Crystal record: Pb2SbTaS6 (C2/m)

Pb2SbTaS6 was derived from Pb2BiTaS6 (C2/m; itself made from Ba2BiSbO6 by substitution) by replacing Bi by Sb.

How was it computed?
We optimised the atoms and lattice with plane-wave PBE in VASP, keeping the symmetry. We then ran the hybrid PBE0 (VASP) on the result.

Computing times, on virtual CPUs of a shared server
Method | k-points | One run
PBE (VASP) | 4×4×4 | 3.5 min on 1 CPU
LAK (VASP) | 4×4×4 | 5.1 min on 2 CPUs
PBE0 (VASP) | 2×2×2 | 6.1 min on 2 CPUs
One run is the wall time to compute the 10-atom cell from scratch, at fixed geometry with those k-points, plus any analysis of its bands, orbitals and charges, which differs between methods.

A machine-learned potential finds that this structure, once disturbed, distorts and gains at least 31 meV per atom. The PBE0 k-mesh misses a band edge, which was reached by a step of 0.12 eV along the PBE bands. Spin-orbit coupling is left out of the properties listed below, though the crystal holds Pb. The formation energy's elemental references include the S8 molecule.

Where are the atoms?
The crystal is monoclinic (C2/m). Its primitive cell in JSON:
{"lattice_angstrom": [[6.0009, -3.5181, -0.0425], [6.0009, 3.5181, -0.0425], [-4.0731, 0.0, 5.8803]], "species": ["S", "S", "S", "S", "S", "S", "Ta", "Pb", "Pb", "Sb"], "fractional": [[0.677, 0.1883, 0.6655], [0.8117, 0.323, 0.3345], [0.323, 0.8117, 0.3345], [0.1883, 0.677, 0.6655], [0.2693, 0.2693, 0.1539], [0.7307, 0.7307, 0.8461], [0.5, 0.5, 0.5], [0.7464, 0.7464, 0.2899], [0.2536, 0.2536, 0.7101], [0.0, 0.0, 0.0]]}

What does the calculation predict?
Property | PBE | PBE0
Band gap (eV) | 0.36 | 1.50
Formation energy (eV/atom) | −0.496 | n/a
Volume per atom (Å³) | 24.71 | n/a

In PBE the gap is indirect; the valence edge is mainly S p.

What is known of its stability?
At 0 K, the machine-learned potential SevenNet-l3i5 finds it unstable, with imaginary vibration at the zone centre (down to 61i cm⁻¹).